Relaxed structures: Ni

The amount of Ir in Ni was varied, by putting it in place of one Ni atom in cells of 36, 24 and 16 atoms. In each cell the atoms and the lattice relaxed.

Ni (P63/mmc), spin-polarized, relaxed in HSE06 (doubtful):
{"group": "P6_3/mmc", "cell": {"a": 2.579, "c": 4.086}, "sites": [["Ni", "2c", "1/3", "2/3", 0.25]]}

Ni (P63/mmc), spin-polarized, relaxed in HSE12s (doubtful):
{"group": "P6_3/mmc", "cell": {"a": 2.604, "c": 4.231}, "sites": [["Ni", "2c", "1/3", "2/3", 0.25]]}

Ir substituting for Ni in Ni (P63/mmc), 2.78% Ir, spin-polarized, relaxed in PBEsol:
{"group": "P-6m2", "cell": {"a": 7.375, "c": 8.06}, "sites": [["Ir", "1a", 0, 0, 0], ["Ni", "1b", 0, 0, 0.5], ["Ni", "1c", "1/3", "2/3", 0], ["Ni", "1d", "1/3", "2/3", 0.5], ["Ni", "1e", "2/3", "1/3", 0], ["Ni", "1f", "2/3", "1/3", 0.5], ["Ni", "6l", 0.0003, 0.3366, 0], ["Ni", "6m", 0.3343, 0.0006, 0.5], ["Ni", "6n", 0.1114, 0.5557, 0.2507], ["Ni", "6n", 0.1126, 0.2253, 0.2527], ["Ni", "6n", 0.4454, 0.2227, 0.2506]]}

Ir substituting for Ni in Ni (P63/mmc), 2.78% Ir, spin-polarized, relaxed in r2SCAN:
{"group": "P-6m2", "cell": {"a": 7.367, "c": 8.167}, "sites": [["Ir", "1a", 0, 0, 0], ["Ni", "1b", 0, 0, 0.5], ["Ni", "1c", "1/3", "2/3", 0], ["Ni", "1d", "1/3", "2/3", 0.5], ["Ni", "1e", "2/3", "1/3", 0], ["Ni", "1f", "2/3", "1/3", 0.5], ["Ni", "6l", 0.0013, 0.3376, 0], ["Ni", "6m", 0.3338, 0.0001, 0.5], ["Ni", "6n", 0.1101, 0.5551, 0.2503], ["Ni", "6n", 0.1128, 0.2256, 0.2525], ["Ni", "6n", 0.4461, 0.223, 0.2507]]}

Ir substituting for Ni in Ni (P63/mmc), 4.17% Ir, spin-polarized, relaxed in PBEsol:
{"group": "R32", "cell": {"a": 8.528, "c": 12.113}, "sites": [["Ir", "3a", 0, 0, 0], ["Ni", "6c", 0, 0, 0.334], ["Ni", "9d", 0, 0.5006, 0], ["Ni", "9e", 0, 0.1656, 0.5], ["Ni", "9e", 0, 0.6669, 0.5], ["Ni", "18f", 0.0007, 0.1689, 0.1682], ["Ni", "18f", 0.004, 0.5018, 0.333]]}

Ir substituting for Ni in Ni (P63/mmc), 4.17% Ir, spin-polarized, relaxed in r2SCAN:
{"group": "R32", "cell": {"a": 8.538, "c": 12.244}, "sites": [["Ir", "3a", 0, 0, 0], ["Ni", "6c", 0, 0, 0.3335], ["Ni", "9d", 0, 0.5003, 0], ["Ni", "9e", 0, 0.1648, 0.5], ["Ni", "9e", 0, 0.6666, 0.5], ["Ni", "18f", 0.0004, 0.1689, 0.1681], ["Ni", "18f", 0.0048, 0.5018, 0.3323]]}

Ir substituting for Ni in Ni (P63/mmc), 6.25% Ir, spin-polarized, relaxed in PBEsol:
{"group": "Fmm2", "cell": {"a": 8.088, "b": 9.886, "c": 8.553}, "sites": [["Ir", "4a", 0, 0, 0.9588], ["Ni", "4a", 0, 0, 0.4578], ["Ni", "8b", 0.25, 0.25, 0.292], ["Ni", "8c", 0, 0.1254, 0.7056], ["Ni", "8c", 0, 0.1268, 0.2112], ["Ni", "8c", 0, 0.2488, 0.4584], ["Ni", "8d", 0.2482, 0, 0.2899], ["Ni", "16e", 0.248, 0.1263, 0.5423]]}

Ir substituting for Ni in Ni (P63/mmc), 6.25% Ir, spin-polarized, relaxed in r2SCAN:
{"group": "Fmm2", "cell": {"a": 8.167, "b": 9.893, "c": 8.571}, "sites": [["Ir", "4a", 0, 0, 0.9584], ["Ni", "4a", 0, 0, 0.4579], ["Ni", "8b", 0.25, 0.25, 0.2927], ["Ni", "8c", 0, 0.1254, 0.7046], ["Ni", "8c", 0, 0.127, 0.2115], ["Ni", "8c", 0, 0.2487, 0.4583], ["Ni", "8d", 0.2481, 0, 0.29], ["Ni", "16e", 0.2477, 0.1265, 0.5423]]}
